Relaxed structures: In6PSb5

The amount of Sn in In6PSb5 was varied, by putting it in place of one Sb atom (site 2 of 3) in cells of 36 and 12 atoms. In each cell the atoms and the lattice relaxed.

In6PSb5 (P-3m1), relaxed in r2SCAN (VASP):
{"group": "P-3m1", "cell": {"a": 4.188, "c": 21.296}, "sites": [["In", "2c", 0, 0, 0.2579], ["In", "2d", "1/3", "2/3", 0.4319], ["In", "2d", "1/3", "2/3", 0.9139], ["P", "1b", 0, 0, 0.5], ["Sb", "1a", 0, 0, 0], ["Sb", "2d", "1/3", "2/3", 0.1712], ["Sb", "2d", "1/3", "2/3", 0.6594]]}

Sn substituting for Sb (site 2 of 3) in In6PSb5 (P-3m1), 6.67% Sn, relaxed in r2SCAN (VASP):
{"group": "P31m", "cell": {"a": 7.193, "c": 21.658}, "sites": [["In", "1a", 0, 0, 0.0861], ["In", "1a", 0, 0, 0.5673], ["In", "2b", "1/3", "2/3", 0.0867], ["In", "2b", "1/3", "2/3", 0.5676], ["In", "3c", 0, 0.3332, 0.2585], ["In", "3c", 0, 0.3354, 0.7403], ["In", "3c", 0, 0.6651, 0.9155], ["In", "3c", 0, 0.6675, 0.4319], ["P", "3c", 0, 0.3334, 0.4999], ["Sb", "1a", 0, 0, 0.3415], ["Sb", "2b", "1/3", "2/3", 0.3413], ["Sb", "2b", "1/3", "2/3", 0.8284], ["Sb", "3c", 0, 0.3356, 0], ["Sb", "3c", 0, 0.6653, 0.6586], ["Sb", "3c", 0, 0.6675, 0.1717], ["Sn", "1a", 0, 0, 0.828]]}

Sn substituting for Sb (site 2 of 3) in In6PSb5 (P-3m1), 6.67% Sn, relaxed in PBE (VASP):
{"group": "P31m", "cell": {"a": 7.213, "c": 22.133}, "sites": [["In", "1a", 0, 0, 0.086], ["In", "1a", 0, 0, 0.5664], ["In", "2b", "1/3", "2/3", 0.087], ["In", "2b", "1/3", "2/3", 0.5666], ["In", "3c", 0, 0.3333, 0.2585], ["In", "3c", 0, 0.3356, 0.7401], ["In", "3c", 0, 0.6658, 0.9156], ["In", "3c", 0, 0.6676, 0.4328], ["P", "3c", 0, 0.3334, 0.4997], ["Sb", "1a", 0, 0, 0.3416], ["Sb", "2b", "1/3", "2/3", 0.3414], ["Sb", "2b", "1/3", "2/3", 0.828], ["Sb", "3c", 0, 0.3362, 0.0005], ["Sb", "3c", 0, 0.6654, 0.6581], ["Sb", "3c", 0, 0.668, 0.1724], ["Sn", "1a", 0, 0, 0.8275]]}

Sn substituting for Sb (site 2 of 3) in In6PSb5 (P-3m1), 20% Sn, relaxed in r2SCAN (VASP):
12
Lattice="4.1693 0 0 -2.0846 3.6107 0 0 0 21.5301" pbc="T T T"
Sb 0 0 0.028
In 2.085 1.204 1.904
Sb 0 2.407 3.716
In 0 0 5.561
Sb 2.085 1.204 7.341
In 0 2.407 9.27
P 0 0 10.741
In 2.085 1.204 12.172
Sb 0 2.407 14.162
In 0 0 15.885
Sn 2.085 1.204 17.841
In 0 2.407 19.794

Sn substituting for Sb (site 2 of 3) in In6PSb5 (P-3m1), 20% Sn, relaxed in PBE (VASP):
12
Lattice="4.1853 0 0 -2.0926 3.6246 0 0 0 21.9949" pbc="T T T"
Sb 0 0 0.05
In 2.093 1.208 1.95
Sb 0 2.416 3.817
In 0 0 5.684
Sb 2.093 1.208 7.501
In 0 2.416 9.502
P 0 0 10.96
In 2.093 1.208 12.413
Sb 0 2.416 14.45
In 0 0 16.206
Sn 2.093 1.208 18.211
In 0 2.416 20.227
